Relaxed structures: Ga2GeS

In Ga2GeS, a fraction x of the Ge atoms was replaced by Si. Every composition used one cell of 8 atoms with 2 of these sites, and the atoms and the lattice relaxed.

Ga2GeS (I-42d), relaxed in HSE06 (our DFT code):
{"group": "I-42d", "cell": {"a": 5.602, "c": 11.375}, "sites": [["Ga", "8d", 0.2448, 0.75, 0.125], ["Ge", "4a", 0, 0, 0], ["S", "4b", 0, 0, 0.5]]}

Ga2GeS (I-42d), relaxed in GAM (VASP):
{"group": "I-42d", "cell": {"a": 5.771, "c": 11.735}, "sites": [["Ga", "8d", 0.2453, 0.75, 0.125], ["Ge", "4a", 0, 0, 0], ["S", "4b", 0, 0, 0.5]]}

Ga2GeS (I-42d), relaxed in vdW-DF2 (SIESTA):
{"group": "I-42d", "cell": {"a": 5.892, "c": 11.947}, "sites": [["Ga", "8d", 0.2414, 0.75, 0.125], ["Ge", "4a", 0, 0, 0], ["S", "4b", 0, 0, 0.5]]}

Ga4SiGeS2 (I-4), relaxed in PBEsol (our DFT code):
{"group": "I-4", "cell": {"a": 5.545, "c": 11.242}, "sites": [["Ga", "8g", 0.2436, 0.7473, 0.1259], ["Ge", "2a", 0, 0, 0], ["S", "2b", 0, 0, 0.5], ["S", "2d", 0, 0.5, 0.75], ["Si", "2c", 0, 0.5, 0.25]]}

Ga4SiGeS2 (I-4), relaxed in r2SCAN (our DFT code):
{"group": "I-4", "cell": {"a": 5.558, "c": 11.283}, "sites": [["Ga", "8g", 0.2415, 0.7474, 0.1258], ["Ge", "2a", 0, 0, 0], ["S", "2b", 0, 0, 0.5], ["S", "2d", 0, 0.5, 0.75], ["Si", "2c", 0, 0.5, 0.25]]}

Ga4SiGeS2 (I-4), relaxed in GAM (VASP):
{"group": "I-4", "cell": {"a": 5.705, "c": 11.603}, "sites": [["Ga", "8g", 0.2395, 0.745, 0.1267], ["Ge", "2a", 0, 0, 0], ["S", "2b", 0, 0, 0.5], ["S", "2d", 0, 0.5, 0.75], ["Si", "2c", 0, 0.5, 0.25]]}

Ga4SiGeS2 (I-4), relaxed in vdW-DF2 (SIESTA):
{"group": "I-4", "cell": {"a": 5.838, "c": 11.847}, "sites": [["Ga", "8g", 0.2371, 0.7464, 0.1261], ["Ge", "2a", 0, 0, 0], ["S", "2b", 0, 0, 0.5], ["S", "2d", 0, 0.5, 0.75], ["Si", "2c", 0, 0.5, 0.25]]}

Ga2SiS (I-42d), relaxed in GAM (VASP):
{"group": "I-42d", "cell": {"a": 5.647, "c": 11.478}, "sites": [["Ga", "8d", 0.2344, 0.75, 0.125], ["S", "4b", 0, 0, 0.5], ["Si", "4a", 0, 0, 0]]}

Ga2SiS (I-42d), relaxed in vdW-DF2 (SIESTA):
{"group": "I-42d", "cell": {"a": 5.783, "c": 11.767}, "sites": [["Ga", "8d", 0.233, 0.75, 0.125], ["S", "4b", 0, 0, 0.5], ["Si", "4a", 0, 0, 0]]}
